Computed properties of ScAu5Si (P4/mmm)

ScAu5Si was derived from ScPt5Si (P4/mmm) by replacing Pt by Au.

Method
Structure relaxed by r2SCAN in a DFT program. Also run on that structure: the hybrid HSE06. Relaxed separately: PBEsol.

Computing times, on virtual CPUs of a shared AMD EPYC server
Method | k-points | One run
r2SCAN | 9×9×5 | 40 s on 1 CPU
PBEsol | 9×9×5 | 28 s on 1 CPU
r2SCAN+SOC | 9×9×5 | 74 s on 1 CPU
HSE06 | 7×7×4 | 43 s on 4 CPUs
One run is the wall time to compute the 7-atom cell from scratch, at fixed geometry with those k-points, plus any analysis of its bands, orbitals and charges, which differs between methods.

The resistivity is only the part that phonons cause in a perfect, ordered crystal, by the Boltzmann equation with harmonic phonons and no thermal expansion. In tests, half of 74 compounds measured 1.1 to 2 times r2SCAN's value, or 1.2 to 2.1 times PBEsol's, in part from their defects. A quarter measured more, carbides often several times as much, and a few about a third less than was computed. Spin-orbit coupling is left out, and can matter with Au: in tests with Ta, W, Re, Ir and Pt, leaving it out put the resistivity 4 to 36% low. The mean over directions is the inverse of the mean conductivity, and is near a polycrystal's value. HSE06 tends to make a metal's bands too wide and its moments too large, so a GGA is often nearer to measurement. The density of states is a broadened average over interpolated bands, and can be 20% or more from the value at the Fermi level itself.

Structure
The crystal is tetragonal, P4/mmm (No. 123), with a = 4.270 Å, c = 6.935 Å. Its sites are Si 1d (1/2, 1/2, 1/2); Sc 1a (0, 0, 0); Au 1c (1/2, 1/2, 0), 4i (0, 1/2, 0.289).

Properties
Property | r2SCAN | HSE06 | PBEsol
Formation energy (eV/atom) | −0.319 | n/a | −0.349
Volume per atom (Å³) | 18.06 | n/a | 17.62
Resistivity from phonons at 300 K (mean over directions), in μΩ cm | 19.0 | n/a | 16.8
Bulk modulus (GPa) | n/a | n/a | 138
Density of states at E_F (states/eV per atom) | 0.45 | 0.33 | 0.47
Highest phonon at Γ (cm⁻¹) | n/a | n/a | 259

It has no band gap in r2SCAN. It has none in HSE06 either.

Stability
At 0 K, r2SCAN finds no imaginary vibration in a supercell of 126 atoms.